Relaxed structures: InGaN2

In InGaN2, one Ga atom in 7 was replaced by Ge, Sn or Pb. All runs used one cell of 28 atoms, in which the atoms and the lattice relaxed.

Ge substituting for Ga in InGaN2 (R3m), 1 in 7, relaxed in PBE:
{"group": "R3", "cell": {"a": 8.997, "c": 16.768}, "sites": [["Ga", "9b", 0.0444, 0.237, 0.2393], ["Ga", "9b", 0.1461, 0.7164, 0.573], ["Ge", "3a", 0, 0, 0.5721], ["In", "3a", 0, 0, 0.0723], ["In", "9b", 0.0482, 0.2389, 0.7385], ["In", "9b", 0.1436, 0.7141, 0.0713], ["N", "3a", 0, 0, 0.2032], ["N", "3a", 0, 0, 0.6846], ["N", "9b", 0.0479, 0.239, 0.3551], ["N", "9b", 0.0498, 0.2377, 0.8693], ["N", "9b", 0.1423, 0.7139, 0.6889], ["N", "9b", 0.1499, 0.7125, 0.2039]]}

Sn substituting for Ga in InGaN2 (R3m), 1 in 7, relaxed in PBE:
{"group": "R3", "cell": {"a": 9.062, "c": 16.855}, "sites": [["Ga", "9b", 0.045, 0.8122, 0.094], ["Ga", "9b", 0.1432, 0.4335, 0.4272], ["In", "3a", 0, 0, 0.9279], ["In", "9b", 0.0475, 0.8077, 0.5973], ["In", "9b", 0.1396, 0.4247, 0.9265], ["N", "3a", 0, 0, 0.3058], ["N", "3a", 0, 0, 0.797], ["N", "9b", 0.049, 0.8112, 0.9784], ["N", "9b", 0.0503, 0.8, 0.4655], ["N", "9b", 0.142, 0.429, 0.7964], ["N", "9b", 0.1424, 0.4282, 0.3114], ["Sn", "3a", 0, 0, 0.4293]]}

Pb substituting for Ga in InGaN2 (R3m), 1 in 7, spin-polarized, relaxed in PBE:
{"group": "R3", "cell": {"a": 9.103, "c": 16.853}, "sites": [["Ga", "9b", 0.0409, 0.8107, 0.5231], ["Ga", "9b", 0.1451, 0.4358, 0.8557], ["In", "3a", 0, 0, 0.3566], ["In", "9b", 0.0476, 0.8057, 0.0264], ["In", "9b", 0.1381, 0.4231, 0.3545], ["N", "3a", 0, 0, 0.2255], ["N", "3a", 0, 0, 0.7275], ["N", "9b", 0.0501, 0.8127, 0.4074], ["N", "9b", 0.0544, 0.785, 0.8962], ["N", "9b", 0.1383, 0.4291, 0.2244], ["N", "9b", 0.1431, 0.4294, 0.7394], ["Pb", "3a", 0, 0, 0.8593]]}
